Relaxed structures: AgAlSe2

Hydrostatic pressure was applied to AgAlSe2. The atoms and the lattice relaxed at each pressure.

AgAlSe2 (I-42d), at 0.5 GPa, relaxed in r2SCAN (our DFT code):
{"group": "I-42d", "cell": {"a": 5.989, "c": 10.891}, "sites": [["Ag", "4a", 0, 0, 0], ["Al", "4b", 0, 0, 0.5], ["Se", "8d", 0.2129, 0.75, 0.625]]}

AgAlSe2 (I-42d), at 0.5 GPa, relaxed in PBEsol (our DFT code):
{"group": "I-42d", "cell": {"a": 5.892, "c": 10.995}, "sites": [["Ag", "4a", 0, 0, 0], ["Al", "4b", 0, 0, 0.5], ["Se", "8d", 0.2204, 0.75, 0.625]]}

AgAlSe2 (I-42d), at 0.5 GPa, relaxed in PBEsol+D3(BJ) (GPAW):
{"group": "I-42d", "cell": {"a": 5.845, "c": 10.866}, "sites": [["Ag", "4a", 0, 0, 0], ["Al", "4b", 0, 0, 0.5], ["Se", "8d", 0.2216, 0.75, 0.625]]}

AgAlSe2 (I-42d), at 1 GPa, relaxed in r2SCAN (our DFT code):
{"group": "I-42d", "cell": {"a": 5.975, "c": 10.852}, "sites": [["Ag", "4a", 0, 0, 0], ["Al", "4b", 0, 0, 0.5], ["Se", "8d", 0.2133, 0.75, 0.625]]}

AgAlSe2 (I-42d), at 1 GPa, relaxed in PBEsol (our DFT code):
{"group": "I-42d", "cell": {"a": 5.88, "c": 10.959}, "sites": [["Ag", "4a", 0, 0, 0], ["Al", "4b", 0, 0, 0.5], ["Se", "8d", 0.2206, 0.75, 0.625]]}

AgAlSe2 (I-42d), at 1 GPa, relaxed in PBEsol+D3(BJ) (GPAW):
{"group": "I-42d", "cell": {"a": 5.834, "c": 10.829}, "sites": [["Ag", "4a", 0, 0, 0], ["Al", "4b", 0, 0, 0.5], ["Se", "8d", 0.2218, 0.75, 0.625]]}

AgAlSe2 (I-42d), at 1.5 GPa, relaxed in r2SCAN (our DFT code):
{"group": "I-42d", "cell": {"a": 5.963, "c": 10.813}, "sites": [["Ag", "4a", 0, 0, 0], ["Al", "4b", 0, 0, 0.5], ["Se", "8d", 0.2136, 0.75, 0.625]]}

AgAlSe2 (I-42d), at 1.5 GPa, relaxed in PBEsol+D3(BJ) (GPAW):
{"group": "I-42d", "cell": {"a": 5.825, "c": 10.789}, "sites": [["Ag", "4a", 0, 0, 0], ["Al", "4b", 0, 0, 0.5], ["Se", "8d", 0.2219, 0.75, 0.625]]}

AgAlSe2 (I-42d), at 2 GPa, relaxed in r2SCAN (our DFT code):
{"group": "I-42d", "cell": {"a": 5.951, "c": 10.774}, "sites": [["Ag", "4a", 0, 0, 0], ["Al", "4b", 0, 0, 0.5], ["Se", "8d", 0.214, 0.75, 0.625]]}

AgAlSe2 (I-42d), at 2 GPa, relaxed in PBEsol (our DFT code):
{"group": "I-42d", "cell": {"a": 5.856, "c": 10.887}, "sites": [["Ag", "4a", 0, 0, 0], ["Al", "4b", 0, 0, 0.5], ["Se", "8d", 0.221, 0.75, 0.625]]}

AgAlSe2 (I-42d), at 2 GPa, relaxed in PBEsol+D3(BJ) (GPAW):
{"group": "I-42d", "cell": {"a": 5.816, "c": 10.751}, "sites": [["Ag", "4a", 0, 0, 0], ["Al", "4b", 0, 0, 0.5], ["Se", "8d", 0.2221, 0.75, 0.625]]}
